Relaxed structures: InNbO4

In InNbO4, one In atom in 4 was replaced by Se, Ru or Pd. All runs used one cell of 24 atoms, in which the atoms and the lattice relaxed.

InNbO4 (P2/c), relaxed in HSE12:
{"group": "P2/c", "cell": {"a": 4.834, "b": 5.773, "c": 5.129, "beta": 91.13}, "sites": [["In", "2e", 0, 0.1809, 0.75], ["Nb", "2f", 0.5, 0.323, 0.25], ["O", "4g", 0.2403, 0.1211, 0.0995], ["O", "4g", 0.2865, 0.3963, 0.5619]]}

Se substituting for In in InNbO4 (P2/c), 1 in 4, spin-polarized, relaxed in HSE06:
24
Lattice="-4.7099 0.032 -5.1577 5.0265 -0.111 -5.2604 4.9572 -5.9545 -0.0961" pbc="T T T"
Nb 2.687 -3.948 -9.187
In 0.277 -1.176 -9.188
O 4.232 -5.195 -8.36
O 3.774 -2.439 -8.145
O 1.711 -3.696 -7.483
O 1.443 -0.969 -7.474
Se 5.183 -4.733 -6.994
Nb 2.608 -2 -6.537
O 3.855 -0.784 -5.749
O -1.235 -3.595 -5.571
O -1.043 -0.781 -5.632
O 3.64 -3.522 -5.49
O 6.405 -2.544 -4.963
O 1.514 -2.377 -4.948
O 1.396 -5.239 -4.775
O 6.419 -5.39 -4.52
Nb 2.669 -4.058 -4.054
In 0.172 -1.08 -3.885
O 3.867 -5.207 -3.186
O 3.519 -2.385 -2.962
O 1.397 -3.638 -2.426
O 1.232 -0.826 -2.019
In 4.938 -4.915 -1.372
Nb 2.56 -1.937 -1.321

Se substituting for In in InNbO4 (P2/c), 1 in 4, spin-polarized, relaxed in PBEsol:
24
Lattice="-4.7174 0.0161 -5.1597 5.0074 -0.0936 -5.238 4.9315 -5.917 -0.0835" pbc="T T T"
Nb 2.664 -3.937 -9.163
In 0.244 -1.165 -9.159
O 4.176 -5.179 -8.326
O 3.745 -2.425 -8.122
O 1.672 -3.668 -7.473
O 1.402 -0.93 -7.434
Se 5.145 -4.734 -6.923
Nb 2.593 -1.987 -6.513
O 3.825 -0.756 -5.722
O -1.233 -3.57 -5.561
O -1.049 -0.741 -5.65
O 3.63 -3.509 -5.494
O 6.382 -2.501 -4.938
O 1.489 -2.384 -4.92
O 1.361 -5.232 -4.766
O 6.373 -5.354 -4.539
Nb 2.625 -4.038 -4.038
In 0.144 -1.067 -3.887
O 3.834 -5.2 -3.173
O 3.503 -2.38 -2.954
O 1.391 -3.618 -2.387
O 1.215 -0.794 -2.024
In 4.918 -4.884 -1.368
Nb 2.544 -1.917 -1.314

Se substituting for In in InNbO4 (P2/c), 1 in 4, spin-polarized, relaxed in r2SCAN:
24
Lattice="-4.7247 0.0295 -5.1746 5.0286 -0.0978 -5.2651 4.9564 -5.9433 -0.0843" pbc="T T T"
Nb 2.677 -3.942 -9.203
In 0.258 -1.163 -9.204
O 4.217 -5.193 -8.364
O 3.77 -2.427 -8.154
O 1.693 -3.684 -7.498
O 1.427 -0.943 -7.486
Se 5.181 -4.723 -6.987
Nb 2.602 -1.982 -6.543
O 3.847 -0.757 -5.749
O -1.236 -3.584 -5.581
O -1.052 -0.754 -5.641
O 3.648 -3.509 -5.497
O 6.402 -2.525 -4.964
O 1.498 -2.381 -4.951
O 1.384 -5.245 -4.782
O 6.416 -5.39 -4.537
Nb 2.66 -4.058 -4.056
In 0.159 -1.076 -3.891
O 3.864 -5.214 -3.18
O 3.523 -2.378 -2.962
O 1.392 -3.62 -2.422
O 1.224 -0.802 -2.022
In 4.943 -4.904 -1.366
Nb 2.56 -1.92 -1.318

Se substituting for In in InNbO4 (P2/c), 1 in 4, spin-polarized, relaxed in r2SCAN+rVV10:
24
Lattice="-4.7148 0.0293 -5.1596 5.017 -0.0911 -5.2489 4.9418 -5.9065 -0.0802" pbc="T T T"
Nb 2.674 -3.924 -9.173
In 0.254 -1.158 -9.175
O 4.202 -5.164 -8.331
O 3.761 -2.409 -8.126
O 1.681 -3.654 -7.479
O 1.422 -0.915 -7.46
Se 5.166 -4.69 -6.95
Nb 2.595 -1.959 -6.52
O 3.832 -0.737 -5.726
O -1.227 -3.553 -5.56
O -1.052 -0.725 -5.629
O 3.646 -3.48 -5.475
O 6.384 -2.506 -4.953
O 1.484 -2.375 -4.938
O 1.379 -5.225 -4.766
O 6.403 -5.366 -4.536
Nb 2.651 -4.039 -4.04
In 0.153 -1.072 -3.882
O 3.854 -5.194 -3.166
O 3.517 -2.365 -2.95
O 1.389 -3.595 -2.411
O 1.216 -0.784 -2.019
In 4.93 -4.868 -1.358
Nb 2.55 -1.9 -1.312

Se substituting for In in InNbO4 (P2/c), 1 in 4, spin-polarized, relaxed in HSE12:
24
Lattice="-4.6983 0.0326 -5.1446 5.0172 -0.1113 -5.2499 4.9474 -5.9374 -0.0972" pbc="T T T"
Nb 2.685 -3.939 -9.166
In 0.281 -1.174 -9.169
O 4.229 -5.179 -8.34
O 3.769 -2.432 -8.127
O 1.71 -3.686 -7.467
O 1.443 -0.964 -7.458
Se 5.176 -4.719 -6.979
Nb 2.604 -1.993 -6.522
O 3.849 -0.781 -5.736
O -1.231 -3.586 -5.559
O -1.039 -0.779 -5.619
O 3.633 -3.51 -5.476
O 6.393 -2.539 -4.955
O 1.51 -2.37 -4.938
O 1.394 -5.225 -4.764
O 6.409 -5.378 -4.511
Nb 2.665 -4.047 -4.045
In 0.172 -1.077 -3.877
O 3.862 -5.192 -3.181
O 3.513 -2.377 -2.957
O 1.395 -3.627 -2.422
O 1.228 -0.824 -2.015
In 4.928 -4.9 -1.369
Nb 2.554 -1.931 -1.32

Ru substituting for In in InNbO4 (P2/c), 1 in 4, spin-polarized, relaxed in HSE06:
24
Lattice="-4.7127 0 -5.1633 4.8553 0 -5.1089 4.784 -5.7408 0.0272" pbc="T T T"
Nb 2.517 -3.893 -8.975
In 0.12 -1.006 -8.939
O 3.759 -5.002 -8.132
O 3.516 -2.234 -8.033
O 1.444 -3.433 -7.39
O 1.232 -0.641 -7.132
Ru 4.873 -4.859 -6.393
Nb 2.527 -1.88 -6.411
O -1.054 -0.641 -5.709
O 3.715 -0.695 -5.597
O 3.523 -3.53 -5.506
O -1.266 -3.433 -5.451
O 1.456 -2.294 -4.803
O 6.23 -2.234 -4.753
O 5.987 -5.002 -4.654
O 1.214 -5.055 -4.622
In 0.058 -1.006 -3.901
Nb 2.445 -3.89 -3.838
O 3.677 -5.055 -3.055
O 3.435 -2.294 -2.874
O 1.368 -3.53 -2.171
O 1.176 -0.695 -2.08
In 4.802 -4.708 -1.257
Nb 2.364 -1.88 -1.266

Ru substituting for In in InNbO4 (P2/c), 1 in 4, spin-polarized, relaxed in PBEsol:
24
Lattice="-4.7121 0 -5.1773 4.8371 0 -5.1067 4.7746 -5.7452 0.0353" pbc="T T T"
Nb 2.497 -3.896 -8.981
In 0.101 -1.002 -8.943
O 3.748 -4.994 -8.098
O 3.502 -2.247 -8.048
O 1.416 -3.422 -7.394
O 1.216 -0.623 -7.127
Ru 4.853 -4.86 -6.392
Nb 2.511 -1.888 -6.421
O -1.06 -0.623 -5.728
O 3.693 -0.687 -5.585
O 3.522 -3.542 -5.525
O -1.259 -3.422 -5.461
O 1.443 -2.309 -4.803
O 5.957 -4.994 -4.686
O 6.204 -2.247 -4.736
O 1.206 -5.074 -4.629
In 0.055 -1.002 -3.912
Nb 2.434 -3.89 -3.839
O 3.663 -5.074 -3.049
O 3.425 -2.309 -2.874
O 1.346 -3.542 -2.152
O 1.176 -0.687 -2.093
In 4.79 -4.722 -1.25
Nb 2.357 -1.888 -1.257

Ru substituting for In in InNbO4 (P2/c), 1 in 4, spin-polarized, relaxed in r2SCAN:
24
Lattice="-4.73 0 -5.186 4.8599 0 -5.1193 4.7949 -5.7543 0.0333" pbc="T T T"
Nb 2.511 -3.907 -9
In 0.106 -1.008 -8.969
O 3.76 -5.02 -8.144
O 3.523 -2.245 -8.056
O 1.431 -3.436 -7.41
O 1.225 -0.634 -7.158
Ru 4.876 -4.865 -6.407
Nb 2.525 -1.879 -6.431
O -1.062 -0.634 -5.724
O 3.715 -0.685 -5.603
O 3.534 -3.537 -5.523
O -1.269 -3.436 -5.472
O 1.449 -2.304 -4.816
O 6.23 -2.245 -4.758
O 5.992 -5.02 -4.67
O 1.212 -5.08 -4.641
In 0.056 -1.008 -3.913
Nb 2.446 -3.905 -3.848
O 3.68 -5.08 -3.055
O 3.443 -2.304 -2.879
O 1.359 -3.537 -2.173
O 1.177 -0.685 -2.093
In 4.811 -4.721 -1.255
Nb 2.368 -1.879 -1.264

Ru substituting for In in InNbO4 (P2/c), 1 in 4, spin-polarized, relaxed in r2SCAN+rVV10:
24
Lattice="-4.7208 0 -5.1743 4.8472 0 -5.1047 4.784 -5.7368 0.0348" pbc="T T T"
Nb 2.503 -3.898 -8.977
In 0.103 -1.009 -8.945
O 3.75 -5.009 -8.12
O 3.517 -2.244 -8.034
O 1.421 -3.418 -7.393
O 1.222 -0.626 -7.142
Ru 4.863 -4.847 -6.39
Nb 2.518 -1.869 -6.415
O -1.064 -0.626 -5.707
O 3.702 -0.673 -5.582
O 3.528 -3.523 -5.507
O -1.263 -3.418 -5.456
O 1.441 -2.304 -4.806
O 5.976 -5.009 -4.659
O 6.208 -2.244 -4.745
O 1.21 -5.074 -4.633
In 0.055 -1.009 -3.904
Nb 2.439 -3.898 -3.837
O 3.669 -5.074 -3.042
O 3.438 -2.304 -2.869
O 1.35 -3.523 -2.167
O 1.177 -0.673 -2.092
In 4.8 -4.702 -1.25
Nb 2.361 -1.869 -1.26

Ru substituting for In in InNbO4 (P2/c), 1 in 4, spin-polarized, relaxed in HSE12:
24
Lattice="-4.7032 0 -5.1508 4.8482 0 -5.0989 4.7757 -5.7251 0.0259" pbc="T T T"
Nb 2.515 -3.883 -8.956
In 0.123 -1.005 -8.921
O 3.755 -4.99 -8.119
O 3.512 -2.228 -8.015
O 1.445 -3.425 -7.373
O 1.232 -0.641 -7.118
Ru 4.866 -4.845 -6.38
Nb 2.524 -1.873 -6.397
O -1.051 -0.641 -5.694
O 3.711 -0.692 -5.586
O 3.516 -3.518 -5.494
O -1.264 -3.425 -5.439
O 1.454 -2.287 -4.792
O 6.221 -2.228 -4.745
O 1.212 -5.041 -4.612
O 5.978 -4.99 -4.641
In 0.058 -1.005 -3.891
Nb 2.442 -3.881 -3.831
O 3.672 -5.041 -3.049
O 3.43 -2.287 -2.869
O 1.368 -3.518 -2.168
O 1.173 -0.692 -2.076
In 4.794 -4.694 -1.255
Nb 2.36 -1.873 -1.264

Pd substituting for In in InNbO4 (P2/c), 1 in 4, spin-polarized, relaxed in HSE06:
24
Lattice="-4.6946 0 -5.0952 4.929 0 -5.1258 4.8118 -5.787 -0.0153" pbc="T T T"
Nb 2.611 -3.894 -8.951
In 0.22 -1.036 -8.907
O 3.883 -5.02 -8.078
O 3.603 -2.278 -8.013
O 1.53 -3.486 -7.378
O 1.34 -0.702 -7.141
Pd 4.958 -4.877 -6.403
Nb 2.596 -1.896 -6.376
O -1.047 -0.702 -5.635
O 3.786 -0.685 -5.589
O 3.558 -3.509 -5.457
O -1.237 -3.486 -5.398
O 1.486 -2.298 -4.798
O 6.314 -2.278 -4.794
O 6.033 -5.02 -4.729
O 1.257 -5.097 -4.609
In 0.073 -1.036 -3.869
Nb 2.494 -3.921 -3.841
O 3.73 -5.097 -3.072
O 3.501 -2.298 -2.883
O 1.43 -3.509 -2.224
O 1.202 -0.685 -2.092
In 4.841 -4.737 -1.293
Nb 2.392 -1.896 -1.305

Pd substituting for In in InNbO4 (P2/c), 1 in 4, spin-polarized, relaxed in PBEsol:
24
Lattice="-4.7025 0 -5.1158 4.9136 0 -5.1246 4.8081 -5.7877 -0.0044" pbc="T T T"
Nb 2.589 -3.897 -8.963
In 0.196 -1.029 -8.921
O 3.859 -5.028 -8.081
O 3.589 -2.285 -8.027
O 1.504 -3.472 -7.383
O 1.323 -0.687 -7.149
Pd 4.94 -4.881 -6.405
Nb 2.581 -1.902 -6.385
O -1.059 -0.687 -5.651
O 3.767 -0.672 -5.586
O 3.556 -3.512 -5.472
O -1.24 -3.472 -5.418
O 1.471 -2.311 -4.8
O 6.291 -2.285 -4.783
O 6.021 -5.028 -4.728
O 1.246 -5.108 -4.616
In 0.068 -1.029 -3.879
Nb 2.483 -3.919 -3.842
O 3.721 -5.108 -3.068
O 3.495 -2.311 -2.885
O 1.41 -3.512 -2.213
O 1.2 -0.672 -2.099
In 4.834 -4.743 -1.284
Nb 2.386 -1.902 -1.3

Pd substituting for In in InNbO4 (P2/c), 1 in 4, spin-polarized, relaxed in r2SCAN:
24
Lattice="-4.7171 0 -5.1213 4.9353 0 -5.1361 4.8262 -5.7974 -0.0074" pbc="T T T"
Nb 2.604 -3.906 -8.979
In 0.202 -1.036 -8.939
O 3.88 -5.043 -8.105
O 3.61 -2.287 -8.036
O 1.517 -3.487 -7.399
O 1.335 -0.696 -7.174
Pd 4.963 -4.884 -6.418
Nb 2.594 -1.893 -6.395
O -1.062 -0.696 -5.648
O 3.787 -0.67 -5.597
O 3.567 -3.512 -5.471
O -1.245 -3.487 -5.423
O 1.478 -2.306 -4.813
O 6.315 -2.287 -4.801
O 6.046 -5.043 -4.732
O 1.253 -5.118 -4.628
Nb 2.495 -3.936 -3.85
In 0.07 -1.036 -3.883
O 3.737 -5.118 -3.072
O 3.512 -2.306 -2.887
O 1.423 -3.512 -2.23
O 1.203 -0.67 -2.103
In 4.853 -4.745 -1.29
Nb 2.396 -1.893 -1.306

Pd substituting for In in InNbO4 (P2/c), 1 in 4, spin-polarized, relaxed in r2SCAN+rVV10:
24
Lattice="-4.7084 0 -5.1101 4.9215 0 -5.1206 4.815 -5.776 -0.0052" pbc="T T T"
Nb 2.594 -3.897 -8.955
In 0.197 -1.037 -8.915
O 3.867 -5.03 -8.079
O 3.604 -2.284 -8.012
O 1.506 -3.466 -7.381
O 1.331 -0.686 -7.156
Pd 4.948 -4.864 -6.399
Nb 2.587 -1.882 -6.378
O -1.064 -0.686 -5.632
O 3.772 -0.657 -5.576
O 3.564 -3.495 -5.454
O -1.24 -3.466 -5.408
O 1.468 -2.305 -4.802
O 6.293 -2.284 -4.787
O 6.029 -5.03 -4.72
O 1.25 -5.109 -4.619
In 0.069 -1.037 -3.873
Nb 2.487 -3.927 -3.839
O 3.725 -5.109 -3.059
O 3.507 -2.305 -2.876
O 1.411 -3.495 -2.224
O 1.203 -0.657 -2.103
In 4.842 -4.722 -1.284
Nb 2.388 -1.882 -1.301

Pd substituting for In in InNbO4 (P2/c), 1 in 4, spin-polarized, relaxed in HSE12:
24
Lattice="-4.6837 0 -5.0825 4.9204 0 -5.1156 4.802 -5.7702 -0.0166" pbc="T T T"
Nb 2.608 -3.883 -8.932
In 0.222 -1.034 -8.888
O 3.879 -5.004 -8.058
O 3.598 -2.272 -7.996
O 1.529 -3.477 -7.362
O 1.337 -0.701 -7.126
Pd 4.95 -4.862 -6.39
Nb 2.592 -1.89 -6.363
O -1.041 -0.701 -5.622
O 3.779 -0.681 -5.577
O -1.233 -3.477 -5.386
O 3.551 -3.5 -5.446
O 1.484 -2.29 -4.788
O 6.302 -2.272 -4.785
O 6.02 -5.004 -4.723
O 1.254 -5.084 -4.598
In 0.074 -1.034 -3.86
Nb 2.49 -3.911 -3.833
O 3.726 -5.084 -3.067
O 3.495 -2.29 -2.877
O 1.428 -3.5 -2.219
O 1.2 -0.681 -2.088
In 4.832 -4.723 -1.291
Nb 2.388 -1.89 -1.302
